Relaxed structures: BSb

Biaxial strain was applied to a sheet of BSb in its plane. Positive strain is tensile. Only the atoms relaxed in the strained cells.

A sheet of BSb, relaxed in LDA (Quantum ESPRESSO):
2
Lattice="3.673 0 0 -1.8365 3.1809 0 0 0 13" pbc="T T F"
B 0 0 6.5
Sb 0 2.121 6.5

A sheet of BSb, relaxed in r2SCAN (GPAW):
2
Lattice="3.7053 0 0 -1.8527 3.2089 0 0 0 13" pbc="T T F"
B 0 0 6.5
Sb 0 2.139 6.5

A sheet of BSb, -1% biaxial strain in its plane, relaxed in PBEsol (ABINIT):
2
Lattice="3.6637 0 0 -1.8319 3.1729 0 0 0 13" pbc="T T F"
B 0 0 6.5
Sb 0 2.115 6.5

A sheet of BSb, -1% biaxial strain in its plane, relaxed in LDA (Quantum ESPRESSO):
2
Lattice="3.6363 0 0 -1.8182 3.1492 0 0 0 13" pbc="T T F"
B 0 0 6.5
Sb 0 2.099 6.5

A sheet of BSb, -1% biaxial strain in its plane, relaxed in r2SCAN (GPAW):
2
Lattice="3.6683 0 0 -1.8341 3.1768 0 0 0 13" pbc="T T F"
B 0 0 6.5
Sb 0 2.118 6.5

A sheet of BSb, -1% biaxial strain in its plane, relaxed in PBE (CP2K):
2
Lattice="3.7029 0 0 -1.8515 3.2068 0 0 0 13" pbc="T T F"
B 0 0 6.5
Sb 0 2.138 6.5

A sheet of BSb, +1% biaxial strain in its plane, relaxed in PBEsol (ABINIT):
2
Lattice="3.7377 0 0 -1.8689 3.237 0 0 0 13" pbc="T T F"
B 0 0 6.5
Sb 0 2.158 6.5

A sheet of BSb, +1% biaxial strain in its plane, relaxed in LDA (Quantum ESPRESSO):
2
Lattice="3.7098 0 0 -1.8549 3.2128 0 0 0 13" pbc="T T F"
B 0 0 6.5
Sb 0 2.142 6.5

A sheet of BSb, +1% biaxial strain in its plane, relaxed in r2SCAN (GPAW):
2
Lattice="3.7424 0 0 -1.8712 3.241 0 0 0 13" pbc="T T F"
B 0 0 6.5
Sb 0 2.161 6.5

A sheet of BSb, +1% biaxial strain in its plane, relaxed in PBE (CP2K):
2
Lattice="3.7777 0 0 -1.8889 3.2716 0 0 0 13" pbc="T T F"
B 0 0 6.5
Sb 0 2.181 6.5

A sheet of BSb, +2% biaxial strain in its plane, relaxed in PBEsol (ABINIT):
2
Lattice="3.7748 0 0 -1.8874 3.269 0 0 0 13" pbc="T T F"
B 0 0 6.5
Sb 0 2.179 6.5

A sheet of BSb, +2% biaxial strain in its plane, relaxed in LDA (Quantum ESPRESSO):
2
Lattice="3.7465 0 0 -1.8733 3.2446 0 0 0 13" pbc="T T F"
B 0 0 6.5
Sb 0 2.163 6.5

A sheet of BSb, +2% biaxial strain in its plane, relaxed in r2SCAN (GPAW):
2
Lattice="3.7794 0 0 -1.8897 3.2731 0 0 0 13" pbc="T T F"
B 0 0 6.5
Sb 0 2.182 6.5

A sheet of BSb, +2% biaxial strain in its plane, relaxed in PBE (CP2K):
2
Lattice="3.8151 0 0 -1.9076 3.304 0 0 0 13" pbc="T T F"
B 0 0 6.5
Sb 0 2.203 6.5
